Computed properties of Ga2Sc3N5 (R3m)

Ga2Sc3N5 was derived from Ga2Al3N5 (R3m; itself made from AlN by substitution) by replacing Al by Sc.

r2SCAN: meta-GGA DFT (our DFT code), gave the structure
HSE06: hybrid DFT (our DFT code), at the r2SCAN geometry
PBEsol: plane-wave DFT (our DFT code), relaxed for itself
HSE12+SOC: hybrid DFT (our DFT code), at the r2SCAN geometry

Computing times, on virtual CPUs of a shared AMD EPYC server
Method | k-points | One run
r2SCAN (our DFT code) | 9×9×9 | 85 s on 1 CPU
PBEsol (our DFT code) | 9×9×9 | 63 s on 1 CPU
r2SCAN+D3(BJ)-ATM (our DFT code) | 9×9×9 | 80 s on 1 CPU
rMS-RPBEl (VASP) | 9×9×9 | not given
HSE06 (our DFT code) | 5×5×5 | 59 s on 2 CPUs
HSE12+SOC (our DFT code) | 5×5×5 | 4.3 min on 8 CPUs
One run is the wall time to compute the 10-atom cell from scratch, at fixed geometry with those k-points, plus any analysis of its bands, orbitals and charges, which differs between methods.

HSE12 is a refit of the screened hybrid HSE06, with more exact exchange.

The crystal is trigonal (R3m). Its primitive cell in fractional coordinates:
a, b, c = 3.34, 3.34, 13.827 Å; α, β, γ = 96.94°, 90°, 120°
N 0.3488 0.6975 0.0463
N 0.7512 0.5024 0.2537
N 0.1471 0.2941 0.4412
N 0.5503 0.1005 0.6508
N 0.9529 0.9058 0.8587
Sc 0.4004 0.8007 0.2011
Sc 0.1987 0.3974 0.5961
Sc 0.6018 0.2036 0.8055
Ga 0.0003 0.0006 0.0009
Ga 0.7986 0.5972 0.3959

Sc has 4 N at 2.06 to 2.12 Å; Ga has 4 N at 1.95 to 2.03 Å.

Property | r2SCAN | HSE06 | PBEsol | HSE12+SOC
Band gap (eV) | 2.66 | 3.34 | 2.29 | 3.68
Formation energy (eV/atom) | −1.298 | n/a | −1.186 | n/a
Volume per atom (Å³) | 13.23 | n/a | 13.08 | n/a
Mean static permittivity | 11.9 | n/a | 12.5 | n/a
Harmonic-mean electron mass (m_e) | 0.255 | n/a | 0.248 | n/a
Harmonic-mean hole mass (m_e) | 0.80 | n/a | 0.79 | n/a

In r2SCAN the gap is direct; the valence edge is mainly N p; the conduction edge is mainly N s and Ga s.

At 0 K, r2SCAN finds no imaginary vibration at the zone centre.